Relaxed structures: HfTiZr2O8

One point defect at a time was put into HfTiZr2O8: O vacancy (next to 1 Hf, 1 Ti and 1 Zr); O vacancy (next to 1 Ti and 2 Zr). The perfect cell has 36 atoms. Its lattice was held, and the atoms relaxed.

A neutral O vacancy (next to 1 Hf, 1 Ti and 1 Zr) in HfTiZr2O8 (C222), 36-atom cell, relaxed in r2SCAN:
35
Lattice="7.8887 -0.0049 0 -1.9758 5.9177 5.2128 1.9758 -5.9177 5.2128" pbc="T T T"
O 0.063 -0.069 2.162
O 3.879 0.052 2.183
Hf 3.974 -1.97 2.614
Ti 7.882 -1.979 2.559
Hf 0.005 1.961 2.61
Ti 3.939 1.983 2.613
O 5.858 1.946 3.04
O 2.034 1.985 3.044
O 5.934 -1.982 3.065
O 7.918 -1.955 4.591
O 3.943 2.006 4.641
O 3.905 -1.995 4.683
O 0.004 1.916 4.69
Zr 5.896 -5.896 5.215
Zr 1.927 -1.951 5.239
Zr 5.938 -2 5.186
Zr 1.986 1.955 5.224
Zr 5.904 1.977 5.207
Zr -1.949 5.902 5.204
O 1.934 -3.942 5.744
O 5.894 -0.02 5.728
O 1.917 3.949 5.741
O 5.961 -3.943 5.796
O 1.998 0.004 5.818
O 6.008 3.937 5.757
O 5.927 -2.039 7.381
O 1.967 -1.913 7.429
O 1.927 1.937 7.395
O 5.946 2.023 7.377
Ti 1.971 -0.006 7.824
Hf 5.917 -0.013 7.819
O 0.057 -0.025 8.25
O 3.889 0.021 8.254
O 1.975 0.071 9.841
O 5.916 -0.04 9.909

A neutral O vacancy (next to 1 Hf, 1 Ti and 1 Zr) in HfTiZr2O8 (C222), 36-atom cell, relaxed in PBEsol:
35
Lattice="7.865 -0.0048 0 -1.9699 5.8999 5.1964 1.9699 -5.8999 5.1964" pbc="T T T"
O 0.062 -0.072 2.155
O 3.861 0.054 2.176
Ti 7.837 -1.973 2.547
Hf 3.955 -1.965 2.607
Hf 0.006 1.955 2.603
Ti 3.927 1.976 2.604
O 5.92 -1.975 3.049
O 5.841 1.941 3.034
O 2.028 1.979 3.038
O 7.902 -1.947 4.568
O 3.931 2.002 4.628
O 3.901 -1.991 4.678
O 0.004 1.91 4.68
Zr 5.878 -5.878 5.199
Zr 5.925 -1.994 5.168
Zr 1.927 -1.946 5.222
Zr 1.98 1.95 5.209
Zr 5.886 1.971 5.191
Zr -1.942 5.885 5.187
O 1.925 -3.93 5.723
O 5.882 -0.019 5.706
O 1.905 3.938 5.722
O 5.988 3.925 5.741
O 5.953 -3.931 5.776
O 1.994 0.003 5.799
O 5.909 -2.033 7.351
O 1.966 -1.909 7.401
O 1.915 1.931 7.371
O 5.927 2.02 7.354
Ti 1.965 -0.009 7.798
Hf 5.899 -0.015 7.795
O 0.057 -0.029 8.227
O 3.878 0.021 8.231
O 1.969 0.077 9.813
O 5.898 -0.043 9.881

A neutral O vacancy (next to 1 Ti and 2 Zr) in HfTiZr2O8 (C222), 36-atom cell, relaxed in r2SCAN:
35
Lattice="7.8887 -0.0049 0 -1.9758 5.9177 5.2128 1.9758 -5.9177 5.2128" pbc="T T T"
O 0.031 -0.059 2.148
O 3.911 0.042 2.18
Ti 7.89 -1.977 2.598
Hf 0 1.974 2.598
Ti 3.954 1.967 2.609
Hf 3.946 -1.975 2.655
O 5.858 1.939 3.037
O 2.034 1.991 3.027
O 1.88 -1.98 3.11
O 6.011 -1.969 3.11
O 3.94 1.919 4.631
O 3.946 -1.975 4.725
O 0.007 1.994 4.679
Zr 5.903 -5.912 5.214
Zr 5.97 -2.003 5.213
Zr 1.921 -1.947 5.213
Zr 1.988 1.962 5.214
Zr 5.903 1.988 5.2
Zr -1.963 5.898 5.2
O 1.888 -3.922 5.723
O 6.003 -0.027 5.723
O 5.914 3.941 5.695
O 6.005 -3.951 5.792
O 1.886 0.001 5.792
O 1.97 3.943 5.762
O 5.966 -2.042 7.394
O 1.925 -1.907 7.394
O 2.004 1.926 7.393
O 5.885 2.028 7.361
Ti 1.961 0.001 7.822
Hf 5.915 -0.005 7.811
O 0.057 0.029 8.249
O 3.881 -0.022 8.24
O 1.975 0.05 9.843
O 5.909 -0.026 9.891

A neutral O vacancy (next to 1 Ti and 2 Zr) in HfTiZr2O8 (C222), 36-atom cell, relaxed in PBEsol:
35
Lattice="7.865 -0.0048 0 -1.9699 5.8999 5.1964 1.9699 -5.8999 5.1964" pbc="T T T"
O 0.033 -0.058 2.139
O 3.896 0.042 2.173
Ti 7.866 -1.971 2.577
Hf -0.001 1.97 2.589
Ti 3.942 1.959 2.601
Hf 3.934 -1.969 2.652
O 5.84 1.932 3.03
O 2.028 1.986 3.021
O 1.869 -1.975 3.098
O 5.998 -1.962 3.098
O 3.929 1.91 4.618
O 3.934 -1.969 4.718
O 0.006 1.997 4.667
Zr 5.886 -5.896 5.198
Zr 5.952 -1.998 5.198
Zr 1.916 -1.939 5.198
Zr 1.981 1.958 5.198
Zr 5.885 1.98 5.184
Zr -1.958 5.883 5.184
O 1.873 -3.909 5.7
O 5.994 -0.028 5.7
O 1.964 3.931 5.743
O 5.896 3.929 5.684
O 5.998 -3.94 5.772
O 1.869 0.003 5.772
O 5.865 2.02 7.335
O 5.949 -2.037 7.366
O 1.918 -1.9 7.366
O 2.001 1.92 7.369
Ti 1.955 0.003 7.797
Hf 5.898 -0.007 7.786
O 0.058 0.031 8.226
O 3.869 -0.024 8.217
O 1.969 0.052 9.814
O 5.892 -0.034 9.863
